Relaxed structures from a DFT study of interstitial As in Te (P3121)

They can include metastable forms and reference structures, such as a clean host or a free molecule. Learned potentials proposed many of the starting structures, and made any amorphous part.

A periodic cell (AsTe54, charge -1), relaxed in r2SCAN+rVV10:
55
Lattice="-13.4167 0 0 -6.7084 -11.6192 0 -6.7084 3.8731 11.8911" pbc="T T T"
Te -11.688 -4.899 0.002
As -16.553 -9.165 1.29
Te -14.451 -3.798 1.919
Te -12.363 -0.231 1.947
Te -3.29 -0.018 1.937
Te -7.695 -7.75 2.013
Te -9.942 -3.832 2.01
Te -5.587 -3.792 1.994
Te -7.698 -0.136 1.963
Te -11.883 -7.645 2.055
Te -16.588 -6.878 2.419
Te -9.664 0.989 3.709
Te -16.216 -2.84 3.903
Te -14.029 0.927 3.923
Te -5.007 1.021 3.925
Te -9.443 -6.684 3.996
Te -11.745 -2.889 3.963
Te -7.356 -2.748 3.963
Te -13.568 -6.644 4.051
Te -18.816 -6.476 4.113
Te -14.067 -8.972 5.929
Te -18.565 -8.727 5.892
Te -16.242 -4.94 5.913
Te -9.656 -1.268 5.95
Te -18.472 -1.088 5.936
Te -22.931 -8.86 5.992
Te -11.739 -5.158 6.015
Te -7.404 -4.908 6.001
Te -14.017 -1.131 5.958
Te -7.808 -0.008 7.816
Te -12.333 -7.872 7.91
Te -21.125 -7.749 7.946
Te -16.735 -7.715 7.867
Te -14.397 -3.901 7.92
Te -18.848 -3.804 7.907
Te -16.646 0.027 7.927
Te -12.149 -0.047 7.893
Te -9.976 -3.931 8.047
Te -14.228 -6.876 9.772
Te -18.471 -6.6 9.832
Te -16.162 -2.825 9.847
Te -20.55 -2.694 9.85
Te -13.949 1.027 9.824
Te -9.605 1.005 9.77
Te -22.934 -6.686 9.852
Te -18.447 1.074 9.856
Te -11.785 -3.102 10.005
Te -7.509 2.594 11.811
Te -11.814 2.834 11.848
Te -12.114 -5.388 11.884
Te -16.196 -4.943 11.876
Te -20.401 -4.7 11.884
Te -14.021 -1.057 11.881
Te -9.643 -1.067 11.851
Te -16.211 2.756 11.854

A periodic cell (AsTe54, charge +1), relaxed in r2SCAN+rVV10:
55
Lattice="-13.4167 0 0 -6.7084 -11.6192 0 -6.7084 3.8731 11.8911" pbc="T T T"
Te -14.031 -8.782 0.024
Te -11.75 -4.97 0.008
As -16.445 -9.09 1.357
Te -7.772 -7.787 1.93
Te -12.316 -0.072 1.925
Te -3.291 -0.026 1.93
Te -9.959 -3.895 1.991
Te -5.595 -3.851 1.958
Te -14.389 -3.728 1.954
Te -7.643 -0.199 1.989
Te -12.048 -7.701 2.144
Te -16.535 -6.792 2.457
Te -9.5 -6.756 3.923
Te -16.217 -2.787 3.893
Te -7.332 -2.837 3.928
Te -9.441 0.836 3.945
Te -14.034 1.006 3.895
Te -5.035 0.96 3.928
Te -11.716 -2.921 3.964
Te -13.649 -6.678 4.125
Te -18.842 -6.542 4.054
Te -18.534 -8.75 5.883
Te -16.284 -4.89 5.915
Te -18.49 -1.141 5.935
Te -14.033 -1.079 5.919
Te -23 -8.912 5.952
Te -13.973 -8.858 6.007
Te -11.692 -5.058 5.993
Te -7.427 -4.981 5.964
Te -9.533 -1.201 5.993
Te -16.744 -7.677 7.845
Te -21.138 -7.827 7.884
Te -18.952 -3.877 7.938
Te -14.473 -3.859 7.9
Te -16.663 -0.011 7.911
Te -12.219 -0.007 7.892
Te -7.673 -0.043 7.919
Te -12.226 -7.761 8.004
Te -9.901 -3.906 7.996
Te -22.934 -6.8 9.831
Te -18.537 -6.712 9.84
Te -14.187 -6.729 9.806
Te -20.71 -2.778 9.842
Te -16.235 -2.829 9.847
Te -13.991 1.024 9.828
Te -9.515 1.062 9.785
Te -11.735 -2.934 9.909
Te -18.437 1 9.876
Te -11.888 -5.193 11.692
Te -11.803 2.767 11.835
Te -7.429 2.77 11.813
Te -16.31 -4.969 11.851
Te -14.053 -1.09 11.851
Te -9.538 -0.918 11.856
Te -16.231 2.713 11.884

A periodic cell (AsTe54, charge +3), relaxed in r2SCAN+rVV10:
55
Lattice="-13.4167 0 0 -6.7084 -11.6192 0 -6.7084 3.8731 11.8911" pbc="T T T"
Te -9.749 -3.983 1.772
Te -16.729 -7.712 1.921
Te -7.783 -7.719 1.919
Te -14.626 -3.894 1.853
Te -5.507 -3.856 1.941
Te -7.588 0.002 1.931
Te -3.327 0.029 1.925
Te -12.465 0.2 1.892
Te -12.2 -7.719 1.971
Te -11.883 -3.368 3.746
Te -20.963 -10.229 3.833
Te -18.491 -6.665 3.869
Te -14.008 -6.706 3.915
Te -9.508 -6.666 3.911
Te -7.255 -2.851 3.902
Te -16.283 -2.826 3.868
Te -9.281 1.087 3.912
Te -5.065 1.059 3.901
As -11.669 -0.865 4.502
Te -13.968 -8.764 5.943
Te -9.536 -8.758 5.912
Te -18.506 -8.749 5.882
Te -16.331 -4.964 5.883
Te -20.726 -4.942 5.937
Te -5.071 -1.077 5.913
Te -14.082 -0.872 5.903
Te -9.274 -1.008 5.981
Te -11.778 -5.176 6.124
Te -14.539 -3.883 7.848
Te -21.099 -7.701 7.909
Te -16.719 -7.704 7.866
Te -18.912 -3.859 7.9
Te -9.985 -3.829 7.903
Te -16.727 -0.013 7.876
Te -12.239 -7.65 7.984
Te -12.289 0.115 7.976
Te -7.573 0.162 8.106
Te -18.492 -6.649 9.817
Te -14.131 -6.597 9.847
Te -16.269 -2.82 9.814
Te -11.83 -2.814 9.796
Te -14.085 1.186 9.844
Te -22.867 -6.66 9.874
Te -20.675 -2.828 9.874
Te -18.496 0.989 9.894
Te -9.568 1.125 9.876
Te -16.33 -4.951 11.818
Te -11.82 -4.878 11.822
Te -9.678 -1.081 11.786
Te -11.808 2.821 11.831
Te -7.452 2.826 11.792
Te -20.697 -4.925 11.867
Te -18.438 -1.181 11.872
Te -14.084 -1.011 11.858
Te -16.206 2.898 11.882

A periodic cell (AsTe54, atomic moments summing to 0.6 μB), relaxed in r2SCAN+rVV10:
55
Lattice="-13.4167 0 0 -6.7084 -11.6192 0 -6.7084 3.8731 11.8911" pbc="T T T"
Te -13.947 -8.654 0.006
As -16.505 -9.157 1.4
Te -14.391 -3.739 1.94
Te -12.314 -0.123 1.931
Te -3.3 -0.013 1.927
Te -7.744 -7.769 1.963
Te -9.965 -3.879 1.986
Te -5.59 -3.837 1.965
Te -7.681 -0.191 1.987
Te -12.019 -7.677 2.088
Te -16.542 -6.834 2.443
Te -9.489 -6.729 3.941
Te -16.201 -2.797 3.891
Te -7.343 -2.817 3.933
Te -9.536 0.85 3.891
Te -14.017 0.993 3.901
Te -5.032 0.997 3.921
Te -11.718 -2.92 3.968
Te -13.624 -6.654 4.103
Te -18.814 -6.507 4.081
Te -18.538 -8.73 5.894
Te -16.25 -4.901 5.91
Te -18.491 -1.116 5.925
Te -14.014 -1.084 5.929
Te -22.979 -8.888 5.964
Te -14.029 -8.939 5.996
Te -11.716 -5.144 6.005
Te -7.429 -4.969 5.966
Te -9.589 -1.278 5.995
Te -21.147 -7.79 7.911
Te -16.74 -7.682 7.868
Te -18.895 -3.859 7.902
Te -14.427 -3.87 7.905
Te -16.665 0.006 7.907
Te -12.191 -0.011 7.894
Te -7.72 -0.001 7.87
Te -12.271 -7.809 7.966
Te -9.915 -3.935 8.02
Te -14.196 -6.773 9.803
Te -22.946 -6.747 9.844
Te -18.529 -6.642 9.835
Te -16.202 -2.827 9.84
Te -20.616 -2.741 9.819
Te -13.98 1.027 9.825
Te -9.543 1.054 9.785
Te -18.439 1.041 9.858
Te -11.729 -3.005 9.958
Te -11.962 -5.262 11.771
Te -7.442 2.713 11.813
Te -11.817 2.809 11.834
Te -16.273 -4.959 11.855
Te -18.452 -1.086 11.887
Te -14.041 -1.088 11.86
Te -9.549 -0.963 11.85
Te -16.237 2.715 11.879

A periodic cell (AsTe54, charge +2, atomic moments summing to 0.6 μB), relaxed in r2SCAN+rVV10:
55
Lattice="-13.4167 0 0 -6.7084 -11.6192 0 -6.7084 3.8731 11.8911" pbc="T T T"
Te -9.493 -1.019 0.008
Te -9.72 -3.959 1.831
Te -14.673 -3.887 1.834
Te -16.735 -7.694 1.914
Te -7.774 -7.688 1.9
Te -3.329 0.044 1.922
Te -12.458 0.178 1.87
Te -12.208 -7.712 1.968
Te -5.501 -3.815 1.965
Te -7.617 0.047 1.97
Te -11.958 -3.504 3.722
Te -20.938 -10.268 3.796
Te -14.02 -6.773 3.938
Te -18.499 -6.665 3.87
Te -9.498 -6.689 3.91
Te -16.323 -2.815 3.863
Te -7.273 -2.804 3.922
Te -9.309 1.143 3.946
Te -5.048 1.077 3.917
As -11.676 -1.023 4.44
Te -18.534 -8.753 5.881
Te -9.543 -8.782 5.922
Te -16.352 -4.953 5.878
Te -7.326 -4.921 5.938
Te -5.079 -1.039 5.932
Te -14.051 -0.879 5.865
Te -13.981 -8.846 5.967
Te -9.393 -0.96 5.986
Te -11.79 -5.253 6.143
Te -14.553 -3.859 7.833
Te -21.108 -7.696 7.909
Te -16.731 -7.692 7.864
Te -18.927 -3.825 7.9
Te -9.994 -3.843 7.899
Te -16.646 0.031 7.901
Te -12.21 -7.685 8.002
Te -12.206 0.107 7.979
Te -7.523 0.131 8.086
Te -18.494 -6.647 9.828
Te -14.123 -6.598 9.831
Te -16.274 -2.791 9.807
Te -11.844 -2.822 9.784
Te -9.539 1.112 9.825
Te -14.027 1.163 9.842
Te -22.852 -6.681 9.896
Te -20.683 -2.784 9.867
Te -18.342 1.063 9.947
Te -7.462 2.837 11.748
Te -16.334 -4.927 11.803
Te -11.828 -4.884 11.819
Te -9.721 -1.064 11.771
Te -11.827 2.827 11.832
Te -20.708 -4.917 11.865
Te -18.401 -1.115 11.871
Te -14.084 -1.006 11.875

A periodic cell (AsTe54, charge +3), relaxed in r2SCAN+rVV10:
55
Lattice="-13.4167 0 0 -6.7084 -11.6192 0 -6.7084 3.8731 11.8911" pbc="T T T"
Te -9.598 -8.815 0.02
Te -5.122 -8.824 0.029
Te -11.814 -4.979 0.026
Te -0.736 -1.158 0.002
Te -9.561 -1.102 0.002
Te -7.554 -0.129 1.771
Te -16.667 -7.755 1.932
Te -5.543 -3.96 1.911
Te -12.391 -0.025 1.907
Te -12.218 -7.718 1.99
Te -7.842 -7.712 2.004
Te -14.45 -3.888 1.959
Te -10.008 -3.88 1.993
Te -3.343 0.021 1.995
Te -18.439 -6.504 3.741
Te -13.992 -6.66 3.919
Te -16.261 -2.871 3.901
Te -11.767 -2.856 3.946
Te -7.267 -2.89 3.922
Te -14.182 0.939 3.926
Te -9.197 1.076 3.875
Te -9.599 -6.67 3.953
Te -5.084 1.058 3.951
As -11.641 0.765 5.267
Te -16.271 -4.954 5.927
Te -7.344 -4.944 5.936
Te -9.285 -1 5.948
Te -9.636 -8.801 5.975
Te -13.962 -8.727 5.99
Te -11.794 -4.92 5.969
Te -14.302 -1.321 5.977
Te -5.109 -1.076 5.955
Te -18.544 -8.348 6.073
Te -18.929 -3.877 7.919
Te -14.508 -3.872 7.939
Te -9.995 -3.845 7.932
Te -16.754 -0.002 7.942
Te -21.302 -7.74 7.987
Te -12.2 -7.696 7.964
Te -12.476 -0.182 7.954
Te -7.588 0.08 7.994
Te -16.473 -7.635 8.085
Te -23.002 -6.681 9.938
Te -14.061 -6.697 9.889
Te -18.45 -6.609 9.877
Te -11.779 -2.873 9.895
Te -20.687 -2.827 9.882
Te -16.297 -2.822 9.89
Te -18.499 1.037 9.916
Te -14.141 1.019 9.943
Te -9.522 1.003 9.857
Te -11.828 2.839 11.844
Te -20.714 -4.929 11.867
Te -14.154 -1.16 11.886
Te -22.956 -1.085 11.861

A periodic cell (AsTe54, charge +3), relaxed in r2SCAN+rVV10:
55
Lattice="-13.4167 0 0 -6.7084 -11.6192 0 -6.7084 3.8731 11.8911" pbc="T T T"
Te -14.022 -8.865 0.015
Te -11.712 -4.906 0.048
Te -5.113 -1.093 0.006
Te -0.598 -0.986 0.028
Te -7.319 -4.94 0.061
Te -9.55 -1.077 0.059
Te -11.984 -7.94 1.742
Te -16.967 -7.879 1.966
Te -7.81 -7.741 2.031
Te -5.541 -3.855 2.033
Te -9.936 -3.83 2.047
Te -14.529 -3.707 1.997
Te -12.228 0.038 2.014
Te -7.741 -0.003 2.027
Te -3.283 0.01 1.992
As -15.614 -5.817 3.479
Te -18.715 -6.813 3.982
Te -9.515 -6.69 4.001
Te -11.711 -2.769 3.995
Te -7.275 -2.826 3.992
Te -16.323 -2.41 3.965
Te -9.515 1.008 3.994
Te -5.044 1.036 3.964
Te -13.991 1.082 3.976
Te -13.386 -6.926 4.133
Te -16.228 -4.617 5.933
Te -18.574 -8.898 6
Te -22.984 -8.814 6.015
Te -20.739 -4.952 6.006
Te -18.446 -1.062 5.968
Te -9.554 -1.071 5.982
Te -13.985 -1.003 6.004
Te -11.674 -4.824 6.075
Te -14.042 -9.053 6.155
Te -16.78 -7.703 7.921
Te -12.184 -7.778 7.97
Te -21.174 -7.745 7.989
Te -18.951 -3.875 7.989
Te -14.362 -3.762 8.025
Te -9.918 -3.793 8.034
Te -16.622 0.015 7.991
Te -12.209 0.044 7.994
Te -7.729 0.066 7.968
Te -14.015 -6.655 9.838
Te -22.956 -6.713 9.921
Te -18.533 -6.711 9.898
Te -11.779 -2.769 9.916
Te -16.227 -2.732 9.909
Te -18.411 1.048 9.939
Te -14.008 1.063 9.942
Te -9.547 1.189 9.893
Te -20.653 -2.833 9.953
Te -12.003 -5.025 11.755
Te -9.593 -0.942 11.787
Te -16.309 -4.905 11.864

A periodic cell (AsTe54, charge +2, atomic moments summing to 0.6 μB), relaxed in r2SCAN+rVV10:
55
Lattice="-13.4167 0 0 -6.7084 -11.6192 0 -6.7084 3.8731 11.8911" pbc="T T T"
Te -13.943 -8.781 0.048
Te -11.744 -4.939 0.019
Te -9.429 -1.148 0.023
Te -5.099 -1.021 0.023
Te -16.889 -7.588 1.908
Te -5.499 -3.841 1.943
Te -7.434 -0.128 1.858
Te -12.412 -0.046 1.873
Te -12.092 -7.705 2.019
Te -7.781 -7.719 1.975
Te -9.958 -3.871 2.019
Te -14.467 -3.837 1.958
Te -3.232 0.05 2.016
Te -18.659 -6.403 3.835
Te -9.686 0.273 3.763
Te -16.232 -2.799 3.911
Te -14.047 1.031 3.904
Te -9.501 -6.689 3.966
Te -13.793 -6.595 3.985
Te -11.771 -2.937 3.99
Te -7.223 -2.849 3.956
Te -5.011 1.052 3.968
As -16.182 -8.863 4.447
Te -18.494 -8.65 5.909
Te -16.264 -4.889 5.924
Te -14.087 -1.102 5.929
Te -22.952 -8.81 5.979
Te -13.879 -8.704 6.022
Te -11.75 -5.021 6.007
Te -20.685 -4.938 5.965
Te -18.472 -1.064 5.983
Te -9.536 -1.454 6.203
Te -14.467 -3.835 7.914
Te -12.28 -0.015 7.881
Te -7.742 -0.011 7.933
Te -21.112 -7.745 7.95
Te -16.638 -7.658 8.012
Te -9.963 -3.87 8.049
Te -18.839 -3.842 7.955
Te -16.665 0.033 7.952
Te -12.009 -7.658 8.103
Te -9.577 1.024 9.82
Te -14.003 -6.652 9.868
Te -18.463 -6.604 9.875
Te -20.597 -2.829 9.936
Te -16.231 -2.787 9.88
Te -11.861 -2.757 9.881
Te -18.431 1.07 9.909
Te -14.003 1.056 9.855
Te -22.801 -6.721 9.99
Te -11.916 -4.937 11.792
Te -14.067 -1.085 11.849
Te -7.474 2.788 11.814
Te -16.279 -4.936 11.886
Te -9.562 -1.038 11.862

A periodic cell (AsTe54, charge +1), relaxed in r2SCAN+rVV10:
55
Lattice="-13.4167 0 0 -6.7084 -11.6192 0 -6.7084 3.8731 11.8911" pbc="T T T"
Te -13.998 -8.754 0.024
Te -18.431 -8.716 0.047
Te -9.564 -8.735 0.011
Te -11.727 -4.986 0.035
Te -5.069 -0.955 0.063
Te -12.242 -1.14 1.355
Te -7.527 -0.004 1.918
Te -12.227 -7.716 2.034
Te -7.786 -7.657 2.004
Te -16.628 -7.561 2.009
Te -14.614 -3.951 1.957
Te -9.892 -4.004 2.03
Te -5.511 -3.863 1.974
Te -3.301 0.096 2.07
As -18.607 -10.489 2.458
Te -16.284 -2.849 3.933
Te -7.255 -2.837 3.946
Te -9.515 0.926 3.906
Te -14.018 -6.696 3.992
Te -9.563 -6.678 3.984
Te -18.469 -6.625 3.952
Te -11.763 -3.026 3.973
Te -5.091 1.083 4.008
Te -14.023 1.3 4.075
Te -14.026 -0.964 5.846
Te -14.082 -8.826 6.007
Te -9.646 -8.796 6.004
Te -18.488 -8.741 5.984
Te -11.76 -5.033 6.041
Te -20.724 -4.939 5.968
Te -16.273 -4.926 5.978
Te -9.581 -1.246 5.989
Te -18.5 -1.076 5.997
Te -12.204 -0.012 7.84
Te -21.151 -7.732 7.894
Te -18.915 -3.849 7.949
Te -14.446 -3.826 7.914
Te -16.673 -0.002 7.939
Te -7.832 -0.038 7.901
Te -12.27 -7.819 8.004
Te -16.7 -7.66 7.965
Te -9.947 -3.859 7.969
Te -9.73 0.925 9.768
Te -13.911 1.123 9.835
Te -22.88 -6.732 9.889
Te -14.049 -6.721 9.926
Te -18.499 -6.593 9.879
Te -20.694 -2.794 9.902
Te -16.227 -2.79 9.868
Te -11.805 -2.805 9.856
Te -18.412 0.986 9.919
Te -7.857 2.708 11.687
Te -15.883 2.777 11.832
Te -9.672 -1.165 11.871
Te -14.01 -1.007 11.861

A periodic cell (AsTe54, charge +1), relaxed in r2SCAN+rVV10:
55
Lattice="-13.4167 0 0 -6.7084 -11.6192 0 -6.7084 3.8731 11.8911" pbc="T T T"
Te -5.133 -8.813 0.021
Te -11.759 -4.984 0.034
Te -9.53 -1.133 0.065
Te -16.718 -7.474 1.861
Te -14.487 -3.814 1.947
Te -5.499 -3.811 1.905
Te -7.67 -0.02 1.927
Te -12.367 0.104 1.931
Te -12.211 -7.73 1.991
Te -7.784 -7.715 1.98
Te -9.933 -3.914 1.972
Te -3.3 0.03 1.978
Te -16.087 -10.238 3.697
Te -18.47 -6.523 3.833
Te -13.96 -6.69 3.941
Te -16.24 -2.767 3.895
Te -7.217 -2.83 3.906
Te -14.114 1.142 3.906
Te -5.053 1.068 3.939
Te -9.523 -6.714 3.967
Te -11.637 -3.035 4.04
As -10.995 -0.341 4.888
Te -18.457 -8.691 5.849
Te -20.678 -4.953 5.948
Te -16.267 -4.904 5.909
Te -14.047 -8.888 5.97
Te -22.96 -8.835 5.972
Te -18.478 -1.061 5.954
Te -14.103 -1.032 5.958
Te -11.885 -5.291 6.144
Te -9.209 -1.558 6.29
Te -21.153 -7.748 7.931
Te -16.712 -7.7 7.891
Te -18.891 -3.851 7.92
Te -14.514 -3.856 7.914
Te -16.707 0.013 7.939
Te -12.293 -7.863 8.009
Te -12.326 0.008 7.97
Te -7.672 0.138 8.002
Te -10.136 -4.208 8.082
Te -18.461 -6.658 9.847
Te -22.937 -6.767 9.911
Te -14.062 -6.686 9.91
Te -11.833 -2.86 9.905
Te -20.647 -2.82 9.87
Te -16.256 -2.783 9.872
Te -18.482 1.068 9.907
Te -14.056 1.102 9.899
Te -9.551 1.138 9.873
Te -20.689 -4.935 11.884
Te -16.271 -4.95 11.883
Te -14.05 -1.072 11.873
Te -9.574 -1.047 11.871
Te -11.786 2.8 11.878
Te -7.434 2.764 11.877

A periodic cell (AsTe54, charge -1), relaxed in r2SCAN+rVV10:
55
Lattice="-13.4167 0 0 -6.7084 -11.6192 0 -6.7084 3.8731 11.8911" pbc="T T T"
Te -9.568 -8.758 0.009
Te -11.705 -4.959 0.032
Te -9.084 -0.93 0.006
Te -13.939 -8.741 0.05
Te -18.651 -9 0.272
Te -12.274 -1.189 1.315
Te -14.723 -4.045 1.902
Te -5.54 -3.851 1.943
Te -12.172 -7.673 2.047
Te -16.767 -7.619 1.968
Te -7.812 -7.61 1.999
Te -9.89 -3.972 2.036
Te -3.238 0.045 2.018
Te -7.378 0.105 2.073
As -18.696 -10.594 2.547
Te -20.937 -10.287 3.891
Te -18.52 -6.625 3.948
Te -11.801 -2.959 3.92
Te -16.295 -2.894 3.916
Te -7.231 -2.804 3.946
Te -13.977 -6.727 3.991
Te -9.575 -6.581 3.997
Te -4.934 1.116 4.022
Te -9.114 1.07 4.051
Te -14.09 -0.902 5.767
Te -18.565 -8.792 5.913
Te -13.933 -8.905 6.037
Te -9.626 -8.704 6.049
Te -11.795 -5.006 6.023
Te -20.723 -4.911 5.972
Te -16.269 -4.936 5.983
Te -9.508 -1.188 5.968
Te -18.463 -1.061 6.024
Te -12.299 0.041 7.775
Te -16.721 -7.712 7.901
Te -21.123 -7.612 7.939
Te -14.4 -3.83 7.935
Te -16.607 0.023 7.949
Te -7.827 -0.048 7.945
Te -18.878 -3.805 7.953
Te -10.012 -3.819 7.966
Te -12.179 -7.771 8.06
Te -9.844 0.912 9.728
Te -13.967 1.185 9.793
Te -14.099 -6.905 9.945
Te -18.438 -6.637 9.866
Te -11.886 -2.858 9.853
Te -20.67 -2.776 9.906
Te -16.201 -2.796 9.861
Te -18.349 1.032 9.925
Te -22.817 -6.589 9.951
Te -7.874 2.415 11.657
Te -9.863 -1.294 11.768
Te -14.051 -1.001 11.85
Te -11.764 2.846 11.879

A periodic cell (AsTe117, charge -1), relaxed in r2SCAN+rVV10:
118
Lattice="11.1806 11.6192 5.9455 -11.1806 11.6192 -5.9455 -6.7084 11.6192 11.8911" pbc="T T T"
Te -10.13 11.475 -4.009
Te -7.406 12.779 -2.342
Te -4.608 16.465 -1.979
Te -5.135 8.84 -1.911
Te -10.021 16.687 -1.734
Te -5.093 6.708 0.018
Te -0.664 6.713 0.014
Te -2.844 10.564 0.01
Te -7.274 10.663 -0.03
Te -4.978 14.439 -0.037
Te -0.54 14.433 0.027
Te -9.617 14.489 0.003
Te -2.784 18.207 0.013
Te -7.295 18.348 -0.041
Te -0.776 22.035 -0.011
Te -12.033 18.452 0.086
Te 3.404 11.596 1.939
Te -5.511 19.301 1.947
Te -3.321 23.159 1.946
Te -1.136 3.832 1.967
Te -3.329 7.762 1.999
Te 1.015 7.842 2.026
Te -5.535 11.643 1.96
Te -1.063 11.635 1.997
Te -12.238 15.519 1.983
Te -7.815 15.499 1.97
Te -3.261 15.456 2.015
Te 1.224 15.472 2.016
Te -1.052 19.34 2.035
Te -10.076 19.361 1.988
Te 3.425 19.346 2.051
Te -14.522 19.423 2.051
Te 3.396 4.93 2.553
Te 3.866 8.794 3.929
Te -7.341 12.645 3.946
Te 6.074 12.576 3.93
Te -7.306 20.345 3.934
Te -5.079 24.247 3.94
Te -0.644 24.214 3.948
Te -2.916 4.935 3.957
Te -5.108 8.833 3.979
Te -0.76 8.893 3.996
Te 1.647 12.626 3.954
Te -2.837 12.68 3.998
Te -9.577 16.513 3.972
Te -5.09 16.495 3.975
Te -0.579 16.505 3.987
Te 3.877 16.495 3.983
Te -2.869 20.348 3.979
Te -11.797 20.392 4.004
Te 1.661 20.394 4.021
Te 6.082 10.512 5.909
Te 1.619 10.557 5.937
Te -9.586 14.432 5.942
Te 3.888 14.396 5.949
Te 8.273 14.405 5.925
Te -14.012 22.116 5.949
Te -5.063 22.196 5.935
Te -0.578 22.171 5.931
Te -7.127 26.084 5.929
Te -2.836 26.092 5.924
Te -2.868 10.642 6.007
Te -5.107 14.432 5.971
Te -0.577 14.433 5.974
Te -11.777 18.317 5.988
Te -7.301 18.3 5.951
Te -2.839 18.277 5.952
Te 1.689 18.288 5.984
Te -9.482 22.155 5.957
As -14.309 25.973 7.218
Te 3.442 11.529 7.896
Te -5.643 11.57 7.941
Te -7.817 15.447 7.94
Te 1.253 15.44 7.918
Te 5.684 15.445 7.91
Te -5.514 19.322 7.936
Te -1.022 19.307 7.898
Te -12.184 23.117 7.892
Te -7.686 23.182 7.924
Te 1.276 23.184 7.856
Te -3.26 23.264 7.886
Te -9.511 27.084 7.94
Te -5.349 27.134 7.935
Te -1.03 11.621 7.972
Te -3.361 15.422 7.999
Te 3.464 19.282 7.962
Te -10.03 19.369 7.978
Te -2.821 20.397 9.815
Te -0.552 24.244 9.834
Te -7.564 12.474 9.855
Te -2.837 12.581 9.945
Te 1.722 12.636 9.919
Te -9.598 16.504 9.913
Te -0.481 16.471 9.945
Te 3.916 16.546 9.891
Te 1.632 20.348 9.898
Te -7.317 20.372 9.901
Te -9.47 24.22 9.906
Te -5.039 24.266 9.872
Te -7.141 28.134 9.939
Te -2.82 28.151 9.932
Te -5.141 16.353 10.014
Te -5.152 32.013 9.988
Te -5.395 14.147 11.849
Te -0.657 22.176 11.799
Te -0.151 14.471 11.915
Te 1.676 18.317 11.891
Te -2.909 18.43 11.868
Te 6.082 18.392 11.917
Te -5.113 22.195 11.859
Te 3.808 22.173 11.855
Te -2.83 26.048 11.886
Te -5.067 29.926 11.959
Te -1.045 19.464 13.809
Te 1.142 23.165 13.819
Te 3.446 19.362 13.881
Te -1.059 27.077 13.878
Te 1.594 20.295 15.847

A periodic cell (AsTe117, charge +1), relaxed in r2SCAN+rVV10:
118
Lattice="11.1806 11.6192 5.9455 -11.1806 11.6192 -5.9455 -6.7084 11.6192 11.8911" pbc="T T T"
Te -10.034 11.574 -3.987
Te -5.044 8.736 -1.957
Te -7.181 12.513 -1.987
Te -4.685 16.528 -1.801
Te -9.947 16.657 -1.766
Te -5.074 6.672 0.023
Te -0.628 6.711 0.017
Te -7.272 10.53 0.047
Te -2.827 10.544 0.023
Te -0.563 14.439 0.021
Te -9.579 14.495 0.022
Te -7.269 18.384 -0.012
Te -0.679 22.156 0.001
Te -4.96 14.421 0.083
Te -2.733 18.288 0.059
Te -11.937 18.41 0.066
Te -1.118 3.852 1.958
Te -3.305 7.738 2.006
Te 1.077 7.819 2.02
Te -5.508 11.618 2.015
Te -1.047 11.625 1.999
Te 3.416 11.619 1.957
Te -12.256 15.517 1.986
Te -7.785 15.516 1.986
Te 1.213 15.492 2.004
Te -5.491 19.346 1.978
Te -14.506 19.393 2.026
Te -10.024 19.365 1.994
Te 3.456 19.356 2.02
Te -3.302 23.22 1.984
Te -3.217 15.49 2.068
Te -0.981 19.408 2.059
Te 3.514 4.91 2.531
Te -2.887 4.91 3.948
Te -0.605 24.265 3.944
Te -5.088 8.777 3.981
Te 3.899 8.824 3.955
Te -0.695 8.856 3.994
Te -2.832 12.65 3.992
Te 1.643 12.643 3.957
Te 6.063 12.629 3.958
Te -7.324 12.656 3.971
Te -9.564 16.518 3.974
Te -5.062 16.511 3.995
Te -0.572 16.537 3.98
Te 3.871 16.508 3.977
Te -11.788 20.381 3.989
Te -7.3 20.352 3.96
Te -2.829 20.387 3.988
Te 1.699 20.395 4.002
Te -5.086 24.259 3.957
Te 1.645 10.584 5.937
Te -9.572 14.445 5.945
Te 8.283 14.43 5.932
Te -0.604 14.456 5.948
Te -2.831 18.312 5.947
Te -5.077 22.211 5.942
Te -0.58 22.226 5.937
Te -7.283 26.071 5.949
Te -2.841 26.084 5.925
Te -2.87 10.595 5.973
Te 6.077 10.581 5.951
Te -5.092 14.438 5.958
Te 3.834 14.441 5.953
Te -11.778 18.314 5.966
Te -7.309 18.298 5.953
Te 1.668 18.321 5.963
Te -13.981 22.142 5.96
Te -9.508 22.163 5.953
As -14.188 25.883 7.323
Te -5.607 11.61 7.947
Te -1.016 11.581 7.917
Te 3.427 11.603 7.919
Te -7.792 15.47 7.93
Te -3.294 15.46 7.917
Te 1.13 15.505 7.947
Te 5.629 15.461 7.931
Te -9.971 19.33 7.939
Te -5.518 19.335 7.939
Te -1.019 19.358 7.912
Te -12.101 23.066 7.934
Te -7.718 23.209 7.937
Te 1.2 23.249 7.919
Te -3.292 23.285 7.895
Te -5.445 27.092 7.898
Te 3.446 19.353 7.956
Te -9.759 27.167 8.083
Te -2.815 20.468 9.826
Te -7.487 12.58 9.883
Te -2.832 12.552 9.879
Te 1.629 12.601 9.922
Te -9.57 16.507 9.913
Te -5.045 16.471 9.916
Te 3.871 16.512 9.925
Te -0.659 16.658 9.867
Te -7.308 20.368 9.913
Te 1.631 20.408 9.916
Te -9.493 24.213 9.936
Te -5.067 24.275 9.893
Te -0.598 24.297 9.888
Te -7.208 28.114 9.906
Te -2.85 28.147 9.919
Te -5.112 32.028 9.958
Te -5.14 14.254 11.681
Te -0.586 14.608 11.927
Te 6.098 18.336 11.907
Te 1.657 18.371 11.9
Te -2.835 18.512 11.875
Te -5.086 22.208 11.87
Te -0.636 22.218 11.854
Te 3.832 22.203 11.878
Te -2.836 26.069 11.89
Te -5.063 29.957 11.924
Te 3.446 19.38 13.884
Te -0.983 19.491 13.858
Te 1.149 23.217 13.866
Te -1.058 27.092 13.881
Te 1.647 20.347 15.887
